Relaxed structures: Pb4SeTe3

A uniaxial stress strained Pb4SeTe3 along [11-20]. Positive strain is tensile. Indices refer to the conventional cell of the ordered crystal (R-3m). On the cubic axes of the simpler crystal in which Se and Te aren't told apart, [11-20] is of the type <110>. The atoms and the rest of the lattice relaxed, so that the only stress is the imposed one.

Pb4SeTe3 (R-3m), relaxed in PBE (Quantum ESPRESSO):
{"group": "R-3m", "cell": {"a": 4.577, "c": 44.842}, "sites": [["Pb", "6c", 0, 0, 0.1289], ["Pb", "6c", 0, 0, 0.3762], ["Se", "3b", 0, 0, 0.5], ["Te", "3a", 0, 0, 0], ["Te", "6c", 0, 0, 0.2476]]}

Pb4SeTe3 (R-3m), relaxed in rev-vdW-DF2 (CP2K):
{"group": "R-3m", "cell": {"a": 4.593, "c": 45.0}, "sites": [["Pb", "6c", 0, 0, 0.129], ["Pb", "6c", 0, 0, 0.3763], ["Se", "3b", 0, 0, 0.5], ["Te", "3a", 0, 0, 0], ["Te", "6c", 0, 0, 0.2475]]}

Pb4SeTe3 (R-3m), -3% uniaxial strain along [11-20], relaxed in PBE (Quantum ESPRESSO):
{"group": "C2/m", "cell": {"a": 7.982, "b": 4.44, "c": 15.405, "beta": 100.87}, "sites": [["Pb", "4i", 0.1243, 0.5, 0.8714], ["Pb", "4i", 0.1272, 0, 0.3864], ["Se", "2d", 0, 0.5, 0.5], ["Te", "2a", 0, 0, 0], ["Te", "4i", 0.2481, 0, 0.7428]]}

Pb4SeTe3 (R-3m), -3% uniaxial strain along [11-20], relaxed in rev-vdW-DF2 (CP2K):
{"group": "C2/m", "cell": {"a": 8.008, "b": 4.455, "c": 15.464, "beta": 100.9}, "sites": [["Pb", "4i", 0.1243, 0.5, 0.8712], ["Pb", "4i", 0.1274, 0, 0.3868], ["Se", "2d", 0, 0.5, 0.5], ["Te", "2a", 0, 0, 0], ["Te", "4i", 0.248, 0, 0.7425]]}

Pb4SeTe3 (R-3m), -1.5% uniaxial strain along [11-20], relaxed in PBE (Quantum ESPRESSO):
{"group": "C2/m", "cell": {"a": 7.955, "b": 4.508, "c": 15.291, "beta": 100.44}, "sites": [["Pb", "4i", 0.1241, 0.5, 0.8713], ["Pb", "4i", 0.128, 0, 0.3865], ["Se", "2d", 0, 0.5, 0.5], ["Te", "2a", 0, 0, 0], ["Te", "4i", 0.2479, 0, 0.7428]]}

Pb4SeTe3 (R-3m), -1.5% uniaxial strain along [11-20], relaxed in rev-vdW-DF2 (CP2K):
{"group": "C2/m", "cell": {"a": 7.982, "b": 4.524, "c": 15.346, "beta": 100.45}, "sites": [["Pb", "4i", 0.124, 0.5, 0.8712], ["Pb", "4i", 0.1282, 0, 0.3869], ["Se", "2d", 0, 0.5, 0.5], ["Te", "2a", 0, 0, 0], ["Te", "4i", 0.2477, 0, 0.7424]]}

Pb4SeTe3 (R-3m), +1.5% uniaxial strain along [11-20], relaxed in PBE (Quantum ESPRESSO):
{"group": "C2/m", "cell": {"a": 7.902, "b": 4.646, "c": 15.072, "beta": 99.63}, "sites": [["Pb", "4i", 0.1235, 0.5, 0.8713], ["Pb", "4i", 0.1298, 0, 0.3867], ["Se", "2d", 0, 0.5, 0.5], ["Te", "2a", 0, 0, 0], ["Te", "4i", 0.2473, 0, 0.7427]]}

Pb4SeTe3 (R-3m), +1.5% uniaxial strain along [11-20], relaxed in rev-vdW-DF2 (CP2K):
{"group": "C2/m", "cell": {"a": 7.93, "b": 4.662, "c": 15.123, "beta": 99.62}, "sites": [["Pb", "4i", 0.1234, 0.5, 0.8711], ["Pb", "4i", 0.1298, 0, 0.3871], ["Se", "2d", 0, 0.5, 0.5], ["Te", "2a", 0, 0, 0], ["Te", "4i", 0.2472, 0, 0.7424]]}

Pb4SeTe3 (R-3m), +3% uniaxial strain along [11-20], relaxed in PBE (Quantum ESPRESSO):
{"group": "C2/m", "cell": {"a": 7.876, "b": 4.714, "c": 14.968, "beta": 99.25}, "sites": [["Pb", "4i", 0.1231, 0.5, 0.8713], ["Pb", "4i", 0.1307, 0, 0.3868], ["Se", "2d", 0, 0.5, 0.5], ["Te", "2a", 0, 0, 0], ["Te", "4i", 0.2469, 0, 0.7427]]}

Pb4SeTe3 (R-3m), +3% uniaxial strain along [11-20], relaxed in rev-vdW-DF2 (CP2K):
{"group": "C2/m", "cell": {"a": 7.904, "b": 4.731, "c": 15.017, "beta": 99.22}, "sites": [["Pb", "4i", 0.123, 0.5, 0.8711], ["Pb", "4i", 0.1307, 0, 0.3872], ["Se", "2d", 0, 0.5, 0.5], ["Te", "2a", 0, 0, 0], ["Te", "4i", 0.2468, 0, 0.7423]]}

Pb4SeTe3 (R-3m), +3% uniaxial strain along [11-20], other dimensions held, relaxed in PBE (Quantum ESPRESSO):
{"group": "C2/m", "cell": {"a": 7.927, "b": 4.714, "c": 15.18, "beta": 100.03}, "sites": [["Pb", "4i", 0.123, 0.5, 0.8714], ["Pb", "4i", 0.131, 0, 0.3865], ["Se", "2d", 0, 0.5, 0.5], ["Te", "2a", 0, 0, 0], ["Te", "4i", 0.2468, 0, 0.7428]]}

Pb4SeTe3 (R-3m), +3% uniaxial strain along [11-20], other dimensions held, relaxed in rev-vdW-DF2 (CP2K):
{"group": "C2/m", "cell": {"a": 7.956, "b": 4.731, "c": 15.233, "beta": 100.03}, "sites": [["Pb", "4i", 0.1231, 0.5, 0.8712], ["Pb", "4i", 0.1308, 0, 0.387], ["Se", "2d", 0, 0.5, 0.5], ["Te", "2a", 0, 0, 0], ["Te", "4i", 0.2468, 0, 0.7424]]}
